Crystal record: Li2YSbS4 (I-4m2)

This crystal was modelled from LiLuS2 (I41/amd) by replacing 50% of the Lu by Y in an ordered pattern, then replacing Lu by Sb.

r2SCAN: meta-GGA DFT (VASP), gave the structure
HSE06: hybrid DFT (VASP), at the r2SCAN geometry
PBEsol: plane-wave DFT (GPAW), relaxed for itself
MACE-MPA-0: machine-learned potential, relaxed for itself

Computing times, on virtual CPUs of a shared Intel Xeon server
Method | k-points | One run
r2SCAN (VASP) | 6×6×6 | not given
PBEsol (GPAW) | 6×6×6 | 2.1 min on 2 CPUs
SCAN (GPAW) | 6×6×6 | 3.8 min on 4 CPUs
HSE06 (VASP) | 4×4×4 | not given
MACE-MPA-0 | n/a | under 1 s on 1 CPU
One run is the wall time to compute the 8-atom cell from scratch, at fixed geometry with those k-points, plus any analysis of its bands, orbitals and charges, which differs between methods.

Spin-orbit coupling is left out of the properties listed below, though the crystal holds Sb. The formation energy's elemental references include the S8 molecule. Optical values are for the mean permittivity over polarisations, from direct transitions, broadened by 0.1 eV or more, and lack excitons, local fields and phonons. They have a k-mesh of their own (10×10×10), which can leave them a few per cent off. For HSE06 they come from the transitions of r2SCAN, all moved by the difference between the direct gaps, which can jump by a few tenths of an eV where that gap changes its k-point or its bands. The onset of absorption is not the band gap. In tests on known crystals, it was typically 23% too low in PBEsol and 8% too low in r2SCAN, but 9% too high with the hybrid HSE06. In tests on transparent crystals, the index at 589 nm was typically 11% too high in PBEsol and 6% too high in r2SCAN, and 3 or 4% off with the hybrid HSE06. A review of the runs doubts the onset of strong absorption (10 per μm), refractive index at 589 nm and reflectance at 589 nm from r2SCAN (VASP) and HSE06 (VASP), as the k-mesh, or the interpolation on it, may be too coarse.

The crystal is tetragonal (I-4m2). Its primitive cell in extended XYZ format, in Å:
8
Lattice="-2.7118 2.7118 5.5332 2.7118 -2.7118 5.5332 2.7118 2.7118 -5.5332" pbc="T T T"
Li 2.712 0 2.767
Li 0 0 5.533
S 0 0 8.326
S 0 2.712 5.489
S 0 2.712 0.044
S 0 0 2.74
Y 0 0 0
Sb 0 2.712 2.767

Li has 6 S at 2.71 to 2.81 Å; Y has 6 S at 2.71 to 2.74 Å; Sb has 6 S at 2.71 to 2.72 Å.

At 0 K, PBEsol finds it unstable, with imaginary vibration at the zone centre (down to 105i cm⁻¹).

Property | r2SCAN | HSE06 | PBEsol | MACE-MPA-0
Band gap (eV) | 0.06 | 0.31 | 0.00 | n/a
Formation energy (eV/atom) | −1.448 | n/a | −1.315 | −1.254
Volume per atom (Å³) | 20.35 | n/a | 19.77 | 20.60
Onset of strong absorption (10 per μm), in eV | 0.10 | 0.22 | n/a | n/a
Reflectance at 589 nm (%) | 27.7 | 80.3 | 16.9 | n/a
Refractive index at 589 nm | 0.79 | 0.95 | 2.27 | n/a

The r2SCAN gap is so narrow that the bands may be crossed or inverted.